Relaxed structures from a DFT study of Mg on Hf's site in HfSiO4 (I41/amd)

They can include metastable forms and reference structures, such as a clean host or a free molecule. Learned potentials proposed many of the starting structures, and made any amorphous part.

A periodic cell (Hf15MgO64Si16, charge -1, net moment 1 μB), relaxed in HSE06:
96
Lattice="6.5812 -6.5812 5.9708 6.5812 6.5812 5.9708 -6.5812 -6.5812 5.9708" pbc="T T T"
O -1.212 -1.666 2.656
O 1.213 -1.665 2.656
Si 0.001 -1.648 3.731
Hf 3.28 1.644 3.725
O 3.31 -2.859 4.147
O 3.304 -0.435 4.143
O 0 -2.872 4.793
O -0.001 -0.431 4.798
Si 3.322 -1.645 5.239
Hf 0.001 -4.944 5.253
O -4.498 -4.949 5.635
O -2.077 -4.933 5.644
O 2.077 -4.936 5.644
O 4.498 -4.945 5.635
O 2.098 1.643 5.634
O 4.54 1.601 5.679
O 2.068 -1.648 6.275
O 4.502 -1.635 6.329
Si -3.294 -4.939 6.716
Si 3.293 -4.939 6.716
Mg 6.578 -1.816 6.659
Hf 0.004 -1.633 6.716
Si 3.298 1.639 6.722
Hf 6.58 4.957 6.702
O -0.001 -6.136 7.142
O 6.582 -3.77 7.105
O 0.001 -3.718 7.116
O 6.582 2.838 7.111
O 6.58 -6.18 7.159
O 6.577 0.374 7.219
O -3.293 -6.152 7.791
O 3.296 -6.152 7.791
O -3.295 -3.738 7.798
O 3.292 -3.737 7.798
O 3.284 0.441 7.808
O 3.295 2.859 7.788
Hf -3.279 -8.231 8.215
Hf 3.28 -8.23 8.214
Si -0.001 -4.915 8.202
Si 6.582 -4.935 8.2
Hf 3.343 -1.65 8.189
Si 6.581 1.725 8.255
O -1.209 -8.219 8.602
O 1.211 -8.217 8.605
O -1.215 -1.632 8.609
O 1.215 -1.632 8.613
O 5.314 -1.644 8.73
O 7.85 -1.631 8.736
O -1.22 -4.886 9.265
O 1.22 -4.89 9.264
O 5.373 -4.935 9.291
O 7.791 -4.937 9.291
O 5.355 1.656 9.278
O 7.806 1.653 9.277
Si 0 -8.205 9.706
Hf 3.301 -4.939 9.695
Si -0.001 -1.623 9.685
Si 6.582 -1.639 9.701
Hf 3.257 1.641 9.707
Hf 9.903 1.638 9.707
O 3.27 -9.44 10.118
O 3.283 -7.016 10.113
O 3.256 -2.879 10.139
O 9.91 -2.883 10.143
O 3.27 -0.427 10.134
O 9.899 -0.424 10.134
O -0.001 -9.469 10.691
O 0 -6.928 10.673
O 6.582 -2.853 10.803
O -0.001 -2.844 10.762
O -0.002 -0.42 10.778
O 6.574 -0.421 10.801
Hf 0.001 -4.941 11.115
Hf -0.001 -11.464 11.207
Si 3.26 -8.226 11.211
Hf 6.584 -4.922 11.191
Si 3.282 -1.65 11.192
Si 9.88 -1.65 11.189
O 2.049 -4.975 11.641
O 4.489 -4.938 11.606
O 4.514 -8.231 12.247
O 2.087 -8.217 12.306
O 11.086 -1.651 12.277
O 2.075 -1.65 12.278
O 4.497 -1.647 12.266
O 8.666 -1.642 12.266
Si 3.286 -4.94 12.691
Hf 6.584 -1.648 12.687
O 6.583 -6.135 13.087
O 6.583 -3.725 13.103
O 3.296 -6.14 13.775
O 3.286 -3.723 13.758
Hf 3.234 -8.232 14.166
Si 6.581 -4.935 14.177
O 5.365 -4.949 15.241
O 7.796 -4.948 15.244

A periodic cell (Hf15MgO64Si16, charge +1, net moment 1 μB), relaxed in DD-RSH-CAM:
96
Lattice="6.5812 -6.5812 5.9708 6.5812 6.5812 5.9708 -6.5812 -6.5812 5.9708" pbc="T T T"
O -1.214 -1.5 2.597
O 1.215 -1.5 2.597
Si 0 -1.57 3.637
Hf 3.279 1.642 3.741
O 0 -3.137 4.096
O 3.239 -2.853 4.139
O 3.314 -0.446 4.172
O 0.001 -0.588 4.881
Si 3.267 -1.665 5.249
Hf 0 -5.103 5.301
O -4.481 -4.942 5.654
O -2.066 -4.944 5.675
O 2.066 -4.945 5.675
O 4.482 -4.941 5.654
O 2.119 1.645 5.656
O 4.571 1.639 5.675
O 2.01 -1.699 6.274
O 4.442 -1.667 6.335
Si -3.286 -4.937 6.736
Si 3.286 -4.937 6.736
Si 3.331 1.643 6.731
Hf 6.58 5.044 6.694
Hf 0 -1.56 6.839
Mg 6.565 -1.997 6.934
O 0.002 -3.699 7.038
O 6.582 -6.158 7.145
O -0.001 -6.133 7.194
O 6.582 -3.843 7.176
O 6.582 2.88 7.226
O -3.267 -6.142 7.814
O 3.267 -6.141 7.814
O -3.304 -3.747 7.823
O 3.303 -3.746 7.824
O 3.267 0.439 7.797
O 3.341 2.855 7.797
Hf -3.295 -8.223 8.214
Hf 3.295 -8.223 8.215
Si 0 -4.853 8.181
Hf 3.359 -1.648 8.198
Si 6.582 -4.994 8.257
O -1.21 -1.584 8.65
O -1.209 -8.247 8.652
O 1.208 -8.244 8.655
O 5.351 -1.655 8.706
O 7.809 -1.654 8.704
O 1.208 -1.585 8.651
Si 6.582 2.347 8.728
O 5.386 -5.014 9.342
O 7.778 -5.014 9.342
O -1.19 -4.805 9.275
O 1.189 -4.811 9.277
O 5.349 1.511 9.281
O 7.815 1.511 9.282
Si -0.001 -8.385 9.669
Hf 3.304 -4.94 9.711
Si 6.581 -1.673 9.714
Si -0.002 -1.517 9.701
Hf 3.284 1.626 9.718
Hf 9.88 1.625 9.718
O 3.344 -9.434 10.108
O 3.271 -7.026 10.141
O 3.281 -2.87 10.145
O 9.879 -2.871 10.145
O 3.295 -0.441 10.138
O 9.866 -0.441 10.138
O -0.016 -6.852 10.592
O -0.001 -9.404 10.839
O 6.581 -2.886 10.804
O -0.001 -2.716 10.793
O -0.001 -0.35 10.791
O 6.58 -0.503 10.854
Hf 0 -4.651 11.11
Si 3.317 -8.247 11.218
Hf 6.582 -4.934 11.224
Si 3.298 -1.652 11.199
Si 9.864 -1.652 11.198
Hf 0 -11.457 11.257
O 2.013 -4.94 11.643
O 4.464 -4.935 11.627
O 0.011 -6.812 11.879
O 4.575 -8.282 12.242
O 2.144 -8.248 12.304
O 4.497 -1.653 12.29
O 8.665 -1.653 12.291
O 2.082 -1.643 12.261
O 11.079 -1.644 12.261
Si 3.251 -4.938 12.701
Hf 6.581 -1.676 12.692
O 6.582 -6.096 13.129
O 6.583 -3.716 13.12
O 3.315 -6.142 13.767
O 3.24 -3.726 13.768
Hf 3.217 -8.229 14.167
Si 6.582 -4.898 14.216
O 5.373 -4.884 15.272
O 7.79 -4.884 15.273

A periodic cell (Hf15MgO64Si16), relaxed in DD-RSH-CAM:
96
Lattice="6.5812 -6.5812 5.9708 6.5812 6.5812 5.9708 -6.5812 -6.5812 5.9708" pbc="T T T"
O -1.196 -1.673 2.664
O 1.217 -1.649 2.7
Si -0.01 -1.656 3.751
Hf 3.292 1.628 3.751
O 3.311 -2.838 4.148
O 3.291 -0.439 4.162
O -0.05 -2.844 4.85
O -0.057 -0.463 4.839
Hf -0.002 -4.949 5.219
Si 3.309 -1.645 5.243
O 2.076 -4.886 5.637
O 4.485 -4.93 5.629
O 4.504 1.635 5.64
O -4.485 -4.916 5.653
O -2.083 -4.906 5.655
O 2.094 1.635 5.653
O 2.062 -1.656 6.284
O 4.474 -1.62 6.329
Si -3.287 -4.91 6.734
Si 3.288 -4.91 6.705
Hf 0.068 -1.66 6.725
Si 3.306 1.636 6.722
Hf 6.617 4.951 6.74
Mg 6.371 -1.718 6.963
O 0.036 -6.144 7.131
O 6.588 -3.757 7.115
O 6.545 0.477 7.07
O 6.598 2.873 7.145
O 6.588 -6.169 7.173
O -0.034 -3.733 7.168
O 3.29 -6.128 7.749
O -3.274 -6.128 7.803
O -3.306 -3.723 7.837
O 3.296 -3.716 7.797
O 3.289 0.441 7.805
O 3.324 2.849 7.782
Hf 3.327 -8.221 8.149
Hf -3.275 -8.214 8.238
Si 0.016 -4.956 8.226
Si 6.593 -4.921 8.207
Hf 3.351 -1.628 8.218
Si 6.569 1.622 8.192
O 1.24 -8.343 8.529
O 1.232 -1.651 8.622
O -1.168 -1.646 8.608
O -1.166 -8.122 8.671
O 5.356 -1.652 8.743
O 7.858 -1.658 8.652
O -1.164 -5.035 9.336
O 7.79 -4.954 9.305
O 1.226 -4.922 9.291
O 5.39 -4.92 9.297
O 5.372 1.643 9.29
O 7.772 1.647 9.282
Si 0.08 -8.416 9.627
Hf 3.31 -4.888 9.679
Si 6.633 -1.652 9.701
Si 0.035 -1.646 9.702
Hf 3.276 1.646 9.703
Hf 9.873 1.665 9.706
O 3.313 -6.975 10.005
O 3.175 -9.4 10.088
O 3.293 -2.836 10.148
O 9.949 -2.856 10.16
O 3.291 -0.422 10.15
O 9.923 -0.433 10.156
O -0.073 -9.605 10.611
O 0.57 -7.195 10.738
O 0.022 -2.856 10.78
O 6.634 -2.851 10.798
O 0.026 -0.46 10.791
O 6.632 -0.447 10.788
Si 3.071 -8.136 11.055
Hf -0.009 -11.523 11.227
Hf 6.583 -4.938 11.2
Si 3.312 -1.629 11.217
Si 9.922 -1.642 11.217
Hf 0.028 -4.882 11.255
O 1.479 -7.83 11.633
O 4.501 -4.957 11.626
O 2.105 -4.919 11.617
O 3.988 -8.211 12.337
O 2.114 -1.637 12.304
O 4.52 -1.636 12.292
O 8.706 -1.643 12.254
O 11.12 -1.642 12.284
Si 3.299 -4.94 12.705
Hf 6.611 -1.651 12.658
O 6.583 -6.17 13.093
O 6.553 -3.753 13.119
O 3.237 -6.137 13.791
O 3.316 -3.723 13.772
Si 6.573 -4.974 14.185
Hf 3.315 -8.214 14.326
O 5.351 -5.029 15.227
O 7.795 -4.99 15.236

A periodic cell (Hf15MgO64Si16, charge -2), relaxed in DD-RSH-CAM:
96
Lattice="6.5812 -6.5812 5.9708 6.5812 6.5812 5.9708 -6.5812 -6.5812 5.9708" pbc="T T T"
O -1.209 -1.646 2.663
O 1.209 -1.646 2.663
Si 0 -1.646 3.731
Hf 3.297 1.65 3.732
O 3.298 -2.849 4.145
O 3.297 -0.443 4.145
O 0 -2.855 4.799
O 0 -0.437 4.799
Hf 0.001 -4.943 5.22
Si 3.308 -1.646 5.238
O -4.484 -4.942 5.636
O -2.082 -4.935 5.646
O 2.082 -4.935 5.647
O 4.485 -4.942 5.637
O 2.082 1.642 5.646
O 4.485 1.649 5.637
O 2.063 -1.646 6.275
O 4.474 -1.646 6.325
Si -3.29 -4.937 6.716
Si 3.291 -4.937 6.717
Hf 0.001 -1.646 6.729
Mg 6.582 -1.643 6.715
Si 3.29 1.645 6.717
Hf 6.581 4.935 6.703
O 0 -6.136 7.142
O 6.582 -3.754 7.107
O 0 -3.734 7.127
O 6.582 0.462 7.108
O 6.582 -6.165 7.158
O 6.582 2.872 7.158
O -3.293 -6.146 7.787
O 3.293 -6.146 7.787
O -3.286 -3.743 7.796
O 3.286 -3.742 7.796
O 3.286 0.45 7.796
O 3.293 2.853 7.787
Hf -3.284 -8.227 8.214
Hf 3.285 -8.228 8.211
Si 0 -4.929 8.215
Si 6.581 -4.92 8.194
Hf 3.356 -1.646 8.184
Si 6.581 1.629 8.194
O -1.206 -8.226 8.594
O 1.206 -8.227 8.595
O -1.208 -1.646 8.623
O 1.209 -1.646 8.624
O 5.319 -1.646 8.747
O 7.843 -1.646 8.746
O -1.216 -4.917 9.269
O 1.217 -4.917 9.27
O 5.379 -4.93 9.288
O 7.785 -4.93 9.287
O 5.378 1.638 9.288
O 7.785 1.638 9.288
Si 0 -8.228 9.694
Hf 3.285 -4.931 9.701
Si 0 -1.647 9.702
Si 6.581 -1.646 9.71
Hf 3.285 1.639 9.7
Hf 9.878 1.639 9.703
O 3.284 -9.43 10.116
O 3.285 -7.024 10.116
O 3.27 -2.862 10.134
O 9.893 -2.863 10.134
O 3.27 -0.43 10.134
O 9.893 -0.43 10.134
O 0 -9.491 10.655
O 0.001 -6.967 10.66
O 0.001 -2.855 10.78
O 6.582 -2.852 10.809
O 0.001 -0.438 10.78
O 6.581 -0.44 10.809
Hf -0.001 -11.453 11.219
Si 3.275 -8.227 11.209
Hf 0 -5.002 11.219
Hf 6.582 -4.931 11.191
Si 3.283 -1.646 11.189
Si 9.88 -1.646 11.189
O 2.097 -4.933 11.607
O 4.5 -4.939 11.616
O 4.519 -8.227 12.246
O 2.109 -8.227 12.296
O 2.088 -1.646 12.278
O 4.49 -1.646 12.262
O 8.673 -1.646 12.261
O 11.075 -1.646 12.277
Si 3.291 -4.936 12.687
Hf 6.582 -1.646 12.687
O 6.582 -6.14 13.097
O 6.581 -3.737 13.113
O 3.295 -6.131 13.767
O 3.289 -3.728 13.758
Hf 3.225 -8.228 14.156
Si 6.582 -4.945 14.185
O 5.365 -4.958 15.239
O 7.798 -4.958 15.24

A periodic cell (Hf15MgO64Si16, charge -1, net moment 1 μB), relaxed in DD-RSH-CAM:
96
Lattice="6.5812 -6.5812 5.9708 6.5812 6.5812 5.9708 -6.5812 -6.5812 5.9708" pbc="T T T"
O -1.206 -1.661 2.657
O 1.207 -1.661 2.657
Si 0 -1.647 3.73
Hf 3.279 1.641 3.728
O 3.307 -2.852 4.148
O 3.3 -0.442 4.144
O 0 -2.865 4.791
O 0 -0.437 4.798
Si 3.315 -1.645 5.239
Hf 0.001 -4.946 5.252
O -4.49 -4.947 5.636
O -2.084 -4.936 5.648
O 2.084 -4.936 5.648
O 4.491 -4.947 5.636
O 2.104 1.645 5.637
O 4.537 1.609 5.673
O 2.07 -1.648 6.275
O 4.487 -1.64 6.326
Si -3.294 -4.939 6.717
Si 3.294 -4.939 6.718
Mg 6.581 -1.85 6.682
Hf 0.001 -1.631 6.716
Si 3.304 1.642 6.719
Hf 6.581 4.956 6.699
O 0 -6.128 7.138
O 6.582 -3.796 7.108
O 0 -3.724 7.114
O 6.582 2.844 7.117
O 6.582 -6.184 7.159
O 6.582 0.391 7.229
O -3.295 -6.145 7.792
O 3.295 -6.145 7.792
O -3.295 -3.745 7.799
O 3.296 -3.744 7.799
O 3.294 0.449 7.802
O 3.295 2.853 7.785
Hf -3.279 -8.232 8.215
Hf 3.28 -8.232 8.214
Si 6.582 -4.951 8.203
Si 0 -4.915 8.194
Hf 3.352 -1.646 8.184
Si 6.582 1.758 8.273
O -1.203 -8.216 8.603
O 1.204 -8.216 8.604
O -1.208 -1.632 8.612
O 1.209 -1.632 8.613
O 5.323 -1.643 8.73
O 7.84 -1.643 8.73
O -1.209 -4.89 9.261
O 1.21 -4.89 9.261
O 5.38 -4.944 9.293
O 7.783 -4.944 9.293
O 5.362 1.661 9.283
O 7.801 1.661 9.283
Si 0 -8.204 9.706
Hf 3.303 -4.94 9.698
Si 0 -1.62 9.684
Si 6.582 -1.641 9.704
Hf 3.262 1.64 9.704
Hf 9.901 1.64 9.706
O 3.275 -9.432 10.119
O 3.282 -7.023 10.115
O 3.262 -2.872 10.138
O 9.901 -2.873 10.138
O 3.271 -0.434 10.133
O 9.892 -0.434 10.133
O 0 -9.467 10.684
O 0 -6.93 10.67
O 0 -2.837 10.755
O 6.581 -2.849 10.801
O 0.001 -0.426 10.776
O 6.581 -0.43 10.802
Hf 0 -4.936 11.111
Hf 0 -11.463 11.207
Si 3.267 -8.226 11.21
Hf 6.582 -4.925 11.198
Si 3.284 -1.65 11.19
Si 9.88 -1.65 11.19
O 2.046 -4.972 11.643
O 4.478 -4.937 11.608
O 4.512 -8.229 12.246
O 2.095 -8.221 12.297
O 2.083 -1.65 12.274
O 4.49 -1.646 12.265
O 8.673 -1.646 12.265
O 11.081 -1.65 12.273
Si 3.278 -4.94 12.689
Hf 6.582 -1.648 12.689
O 6.581 -6.129 13.091
O 6.582 -3.731 13.106
O 3.287 -6.132 13.773
O 3.286 -3.729 13.755
Hf 3.23 -8.228 14.156
Si 6.582 -4.934 14.179
O 5.37 -4.947 15.24
O 7.793 -4.947 15.24

A periodic cell (Hf15MgO64Si16, charge +2), relaxed in DD-RSH-CAM:
96
Lattice="6.5812 -6.5812 5.9708 6.5812 6.5812 5.9708 -6.5812 -6.5812 5.9708" pbc="T T T"
O -1.195 -1.695 2.66
O 1.195 -1.694 2.66
Si 0 -1.634 3.747
Hf 3.261 1.661 3.736
O 3.334 -0.429 4.146
O 3.319 -2.84 4.16
O 0 -2.943 4.68
O 0 -0.473 4.846
Si 3.322 -1.628 5.231
Hf 0 -4.979 5.334
O -4.5 -4.949 5.651
O -2.085 -4.933 5.676
O 2.085 -4.933 5.676
O 4.5 -4.949 5.652
O 4.592 1.62 5.684
O 2.137 1.655 5.652
O 2.108 -1.656 6.297
O 4.549 -1.569 6.298
Si -3.302 -4.927 6.735
Si 3.302 -4.926 6.735
Hf 0 -1.617 6.732
Si 3.342 1.651 6.732
Hf 6.581 5.018 6.713
Mg 6.586 -2.067 7.006
O 0.001 -3.712 7.12
O 6.581 2.808 7.113
O 6.581 -6.225 7.205
O 0 -6.142 7.184
O 6.581 -3.898 7.157
O -3.299 -6.131 7.814
O 3.299 -6.13 7.815
O -3.333 -3.719 7.807
O 3.333 -3.718 7.807
O 3.309 0.458 7.816
O 3.333 2.865 7.796
Hf -3.304 -8.225 8.207
Hf 3.305 -8.225 8.208
Si 0 -4.899 8.202
Hf 3.337 -1.618 8.225
Si 6.581 -5.018 8.27
O -1.215 -8.277 8.616
O 1.215 -8.275 8.616
O -1.206 -1.585 8.608
O 1.206 -1.585 8.609
Si 6.581 2.225 8.555
O 5.354 -1.636 8.702
O 7.809 -1.636 8.703
O 5.383 -4.989 9.346
O 7.779 -4.989 9.346
O -1.196 -4.861 9.287
O 1.195 -4.863 9.287
O 5.346 1.676 9.308
O 7.816 1.676 9.308
Si 0 -8.518 9.582
Hf 3.32 -4.922 9.707
Si 6.581 -1.627 9.721
Si 0 -1.515 9.66
Hf 3.24 1.652 9.727
Hf 9.922 1.651 9.727
O 3.263 -9.421 10.131
O 3.249 -7.011 10.117
O 3.251 -2.853 10.142
O 9.911 -2.853 10.142
O 3.276 -0.428 10.134
O 9.886 -0.427 10.134
O -0.006 -6.946 10.555
O 0 -9.469 10.798
O 6.581 -2.843 10.806
O 0 -2.724 10.755
O 0 -0.375 10.786
O 6.581 -0.428 10.819
Hf -0.001 -4.636 11.068
Hf 0 -11.505 11.246
Si 3.26 -8.21 11.204
Hf 6.581 -4.924 11.231
Si 3.28 -1.637 11.201
Si 9.883 -1.636 11.201
O 4.443 -4.927 11.623
O 1.987 -4.964 11.655
O -0.011 -7.041 11.775
O 2.036 -8.152 12.27
O 4.477 -8.238 12.267
O 2.068 -1.639 12.276
O 4.484 -1.632 12.279
O 8.679 -1.632 12.279
O 11.094 -1.639 12.276
Hf 6.581 -1.654 12.641
Si 3.238 -4.931 12.703
O 6.581 -6.126 13.1
O 6.581 -3.722 13.114
O 3.272 -6.123 13.787
O 3.247 -3.716 13.766
Hf 3.244 -8.2 14.194
Si 6.581 -4.933 14.184
O 5.379 -4.912 15.253
O 7.784 -4.912 15.253

A periodic cell (Hf15MgO64Si16, charge +2), relaxed in HSE06:
96
Lattice="6.5812 -6.5812 5.9708 6.5812 6.5812 5.9708 -6.5812 -6.5812 5.9708" pbc="T T T"
O -1.206 -1.69 2.646
O 1.204 -1.685 2.645
Si -0.004 -1.633 3.733
Hf 3.267 1.671 3.737
O 3.256 -2.881 4.154
O 3.29 -0.427 4.171
O 0.01 -2.977 4.63
O 0.013 -0.467 4.837
Si 3.162 -1.661 5.181
Hf -0.001 -4.992 5.321
O 4.5 -4.949 5.645
O 2.075 -4.951 5.666
O -4.503 -4.946 5.655
O -2.08 -4.943 5.664
O 4.568 1.631 5.654
O 2.109 1.654 5.65
O 4.489 -1.694 6.241
O 2.041 -1.672 6.315
Si -3.296 -4.938 6.737
Si 3.297 -4.938 6.73
Si 3.329 1.636 6.718
Hf 6.569 5.019 6.71
Hf -0.025 -1.602 6.753
Mg 6.836 -2.006 6.952
O 0.002 -3.698 7.101
O 6.581 2.807 7.105
O 6.579 -6.203 7.19
O -0.002 -6.144 7.182
O 6.553 -3.846 7.154
O -3.296 -6.152 7.817
O 3.291 -6.138 7.822
O -3.305 -3.731 7.818
O 3.341 -3.698 7.779
O 3.341 0.388 7.755
O 3.315 2.838 7.805
Hf -3.301 -8.232 8.188
Hf 3.291 -8.235 8.218
Si 0.003 -4.886 8.195
Si 6.574 -4.989 8.259
Hf 3.307 -1.65 8.282
O 1.209 -8.233 8.642
O -1.216 -1.585 8.621
O 1.208 -1.587 8.638
O 5.347 -1.604 8.649
Si 6.583 2.215 8.554
O -1.234 -8.242 8.658
O 7.831 -1.62 8.715
O 5.371 -4.982 9.339
O 7.785 -4.966 9.332
O -1.204 -4.849 9.276
O 1.215 -4.835 9.271
O 5.336 1.631 9.286
O 7.826 1.62 9.281
Si -0.005 -8.41 9.653
Hf 3.317 -4.952 9.719
Si 6.563 -1.622 9.701
Si -0.011 -1.522 9.686
Hf 3.249 1.649 9.728
Hf 9.921 1.612 9.714
O 3.292 -9.445 10.118
O 3.272 -7.026 10.125
O 3.267 -2.864 10.141
O 9.901 -2.864 10.14
O 3.274 -0.429 10.138
O 9.891 -0.43 10.141
O -0.008 -6.868 10.611
O 0.013 -9.425 10.837
O 6.556 -2.845 10.79
O -0.011 -2.731 10.779
O -0.013 -0.359 10.798
O 6.564 -0.428 10.818
Hf 0.005 -4.677 11.071
Hf -0.001 -11.478 11.249
Si 3.299 -8.241 11.213
Hf 6.581 -4.917 11.221
Si 3.283 -1.644 11.21
Si 9.871 -1.647 11.206
O 2.016 -4.958 11.634
O 4.47 -4.935 11.62
O -0.034 -6.816 11.908
O 4.549 -8.253 12.247
O 2.127 -8.231 12.309
O 2.062 -1.646 12.277
O 4.49 -1.637 12.293
O 8.66 -1.642 12.288
O 11.084 -1.649 12.288
Si 3.257 -4.94 12.697
Hf 6.581 -1.649 12.659
O 6.58 -6.121 13.11
O 6.582 -3.701 13.114
O 3.301 -6.141 13.782
O 3.258 -3.718 13.763
Hf 3.26 -8.22 14.178
Si 6.585 -4.913 14.189
O 5.379 -4.886 15.267
O 7.799 -4.916 15.257

A periodic cell (Hf15MgO64Si16, charge -1, net moment 1 μB), relaxed in HSE06:
96
Lattice="6.5812 -6.5812 5.9708 6.5812 6.5812 5.9708 -6.5812 -6.5812 5.9708" pbc="T T T"
O -1.229 -1.646 2.671
O 1.213 -1.646 2.665
Si -0.005 -1.645 3.733
Hf 3.287 1.635 3.733
O 3.286 -2.852 4.142
O 3.286 -0.438 4.143
O -0.017 -2.857 4.808
O -0.017 -0.432 4.808
Hf -0.006 -4.946 5.221
Si 3.291 -1.645 5.236
O -4.494 -4.946 5.63
O -2.077 -4.934 5.648
O 2.075 -4.932 5.642
O 4.49 -4.933 5.635
O 2.076 1.642 5.642
O 4.489 1.643 5.635
O 2.046 -1.644 6.278
O 4.456 -1.644 6.33
Si -3.296 -4.93 6.715
Si 3.288 -4.933 6.718
Hf 0.018 -1.647 6.735
Mg 6.418 -1.645 6.748
Si 3.288 1.643 6.718
Hf 6.595 4.937 6.719
O 0.001 -6.143 7.139
O -0.006 -3.722 7.129
O 6.593 -3.726 7.104
O 6.593 0.437 7.103
O 6.577 -6.159 7.158
O 6.577 2.868 7.157
O -3.292 -6.133 7.8
O 3.292 -6.149 7.79
O -3.328 -3.687 7.758
O 3.279 -3.73 7.799
O 3.279 0.44 7.801
O 3.292 2.858 7.791
Hf -3.279 -8.224 8.209
Hf 3.28 -8.225 8.19
Si -0.005 -4.928 8.215
Si 6.582 -4.905 8.194
Hf 3.346 -1.646 8.199
Si 6.582 1.615 8.194
O -1.209 -8.227 8.607
O 1.222 -8.227 8.603
O -1.2 -1.645 8.643
O 1.225 -1.645 8.626
O 5.336 -1.645 8.713
O 7.879 -1.645 8.73
O -1.234 -4.904 9.267
O 1.219 -4.913 9.272
O 5.369 -4.918 9.286
O 7.791 -4.924 9.291
O 5.37 1.628 9.286
O 7.791 1.635 9.291
Si 0.007 -8.227 9.703
Hf 3.285 -4.905 9.7
Si 0.022 -1.645 9.717
Si 6.6 -1.645 9.695
Hf 3.286 1.614 9.704
Hf 9.868 1.655 9.708
O 3.295 -9.455 10.128
O 3.294 -6.998 10.13
O 3.278 -2.862 10.134
O 9.918 -2.864 10.139
O 3.278 -0.428 10.133
O 9.917 -0.427 10.139
O 0.008 -9.49 10.679
O 0.009 -6.963 10.68
O 0.011 -2.86 10.793
O 6.591 -2.853 10.801
O 0.011 -0.43 10.793
O 6.591 -0.436 10.8
Si 3.366 -8.227 11.149
Hf -0.001 -11.463 11.219
Hf 0 -4.99 11.215
Hf 6.575 -4.924 11.188
Si 3.291 -1.645 11.197
Si 9.892 -1.645 11.204
O 2.088 -4.926 11.601
O 4.503 -4.938 11.619
O 2.029 -8.226 12.2
O 4.487 -8.226 12.287
O 2.09 -1.645 12.287
O 4.502 -1.645 12.271
O 8.673 -1.646 12.265
O 11.089 -1.646 12.291
Si 3.286 -4.94 12.686
Hf 6.577 -1.644 12.688
O 6.576 -6.149 13.098
O 6.582 -3.73 13.109
O 3.254 -6.182 13.73
O 3.29 -3.738 13.772
Si 6.576 -4.943 14.185
Hf 3.284 -8.226 14.252
O 5.348 -4.967 15.238
O 7.8 -4.958 15.243

A periodic cell (Hf15MgO64Si16, charge +2), relaxed in DD-RSH-CAM:
96
Lattice="6.5812 -6.5812 5.9708 6.5812 6.5812 5.9708 -6.5812 -6.5812 5.9708" pbc="T T T"
O -1.221 -1.499 2.603
O 1.212 -1.497 2.603
Si -0.006 -1.574 3.64
Hf 3.275 1.671 3.736
O 0.002 -3.14 4.094
O 3.186 -2.863 4.13
O 3.276 -0.427 4.183
O 0.015 -0.599 4.891
Si 3.109 -1.663 5.169
Hf -0.003 -5.099 5.304
O 4.478 -4.923 5.645
O -4.485 -4.929 5.657
O -2.072 -4.941 5.673
O 2.062 -4.943 5.675
O 2.117 1.65 5.655
O 4.567 1.633 5.665
O 4.449 -1.693 6.223
O 2.004 -1.706 6.306
Si -3.288 -4.932 6.738
Si 3.285 -4.927 6.731
Si 3.332 1.631 6.726
Hf 6.569 5.042 6.706
Mg 6.898 -2.022 6.941
Hf -0.022 -1.555 6.854
O -0.001 -3.693 7.043
O 6.577 -6.155 7.148
O -0.003 -6.13 7.195
O 6.559 -3.832 7.175
O 6.579 2.874 7.226
O 3.316 0.378 7.742
O -3.269 -6.137 7.816
O 3.264 -6.12 7.822
O -3.306 -3.736 7.823
O 3.338 -3.702 7.786
O 3.333 2.827 7.811
Hf -3.303 -8.223 8.174
Hf 3.291 -8.225 8.208
Si 0.002 -4.85 8.185
Si 6.574 -4.988 8.256
Hf 3.324 -1.652 8.301
O -1.226 -8.254 8.667
O 1.202 -8.245 8.65
O 7.827 -1.661 8.722
O -1.209 -1.581 8.661
O 1.204 -1.583 8.673
O 5.349 -1.643 8.668
Si 6.58 2.34 8.726
O 5.382 -5.014 9.344
O 7.773 -4.997 9.339
O -1.19 -4.808 9.278
O 1.199 -4.799 9.273
O 5.345 1.507 9.28
O 7.81 1.498 9.277
Si -0.004 -8.393 9.666
Hf 3.307 -4.953 9.718
Si 6.564 -1.67 9.702
Si -0.007 -1.518 9.72
Hf 3.288 1.643 9.729
Hf 9.876 1.604 9.711
O 3.347 -9.431 10.109
O 3.277 -7.028 10.14
O 3.276 -2.862 10.148
O 9.889 -2.862 10.147
O 3.286 -0.444 10.141
O 9.874 -0.443 10.143
O -0.003 -6.859 10.603
O 0.02 -9.402 10.847
O 6.56 -2.881 10.795
O -0.008 -2.72 10.804
O 6.569 -0.501 10.844
O -0.012 -0.35 10.803
Hf 0.002 -4.66 11.114
Si 3.338 -8.244 11.214
Hf 6.581 -4.928 11.223
Si 9.861 -1.65 11.207
Si 3.291 -1.649 11.212
Hf -0.003 -11.464 11.255
O 2.015 -4.953 11.644
O 4.459 -4.938 11.622
O -0.023 -6.833 11.889
O 4.583 -8.28 12.246
O 2.177 -8.243 12.313
O 8.66 -1.653 12.292
O 2.077 -1.641 12.267
O 4.491 -1.648 12.294
O 11.07 -1.644 12.275
Si 3.252 -4.942 12.702
Hf 6.581 -1.671 12.684
O 6.578 -6.096 13.13
O 6.582 -3.711 13.116
O 3.32 -6.146 13.771
O 3.24 -3.727 13.763
Hf 3.258 -8.224 14.193
Si 6.584 -4.895 14.214
O 5.377 -4.872 15.274
O 7.799 -4.9 15.264
